Computed properties of LiLu2FeO6 (R-3)

LiLu2FeO6 was modelled from LiLa2FeO6 (R-3) by replacing La by Lu.

How was it computed?
We optimised the atoms and lattice with plane-wave HSE06 in our DFT code, keeping the symmetry. For comparison we relaxed it with r2SCAN (our DFT code) and the machine-learned potential PET-OMat-S.

Computing times, on virtual CPUs of a shared AMD EPYC server
Method | k-points | One run
HSE06 (our DFT code) | 6×6×6 | 2.5 min on 6 CPUs
HSE06 (VASP) | 3×3×3 | not given
r2SCAN (our DFT code) | 6×6×6 | 66 s on 1 CPU
r2SCAN+rVV10 (our DFT code) | 6×6×6 | 47 s on 1 CPU
TASK (VASP) | 6×6×6 | not given
HISS (our DFT code) | 3×3×3 | 73 s on 1 CPU
PET-OMat-S | n/a | under 1 s on 1 CPU
PBEsol+DMFT (w2dynamics) | 8×8×8 | not given
One run is the wall time to compute the 10-atom cell from scratch, at fixed geometry with those k-points, plus any analysis of its bands, orbitals and charges, which differs between methods. Semilocal runs correct the energies, forces and stresses of HSE06 (VASP) and HISS (our DFT code) for a coarse k-mesh, and a single run's time leaves them out. DMFT's k-points and times are for primitive cells, which can have fewer atoms, and one run covers its bands and all the iterations of its loop.

Bulk LiLu2FeO6 was computed with parallel spins. At its relaxed geometry under PBEsol, the lower of two antiparallel starts ends about 25 meV per magnetic atom lower, so the moment, gap and stability given are not the ground state's. That test may not hold for HSE06, which finds much larger moments.

Where are the atoms?
The crystal is trigonal, R-3 (No. 148, hexagonal axes), with a = 5.343 Å, c = 12.452 Å. Its sites are Li 3a (0, 0, 0); O 18f (0.0290, 0.4218, 0.2509); Fe 3b (0, 0, 1/2); Lu 6c (0, 0, 0.2607).

What is known of its stability?
At 0 K, PBEsol in our DFT code finds almost no stiffness against one strain, though the hybrid HISS in our DFT code finds no imaginary vibration at the zone centre.

What does the calculation predict?
Property | Method and value
Band gap (eV) | HSE06 gives 2.58, r2SCAN gives 1.14
Formation energy (eV/atom) | HSE06 gives −2.451, r2SCAN gives −2.683
Spin moment per atom (μB) | HSE06 gives 0.30, r2SCAN gives 0.30
Volume per atom (Å³) | HSE06 gives 10.26, r2SCAN gives 10.14, PET-OMat-S gives 10.67
Bulk modulus (GPa) | PET-OMat-S gives 74

In HSE06 the valence edge is mainly O p. The hybrid HISS in our DFT code disagrees on the bulk modulus, giving 101 GPa. Dynamical mean-field theory (PBEsol+DMFT in w2dynamics; U = 7.2 eV and J = 0.82 eV on Fe d; a static U of 8 eV on O p; no 4f states) describes the paramagnet at 600 K. Such results depend on U and J, and a gap is typically 0.6 eV off. The paramagnet is an insulator, whose states are 23% Fe d just below the gap and 82% just above. It has a gap of about 1.7 eV and unscreened d moments of up to 2.8 μB.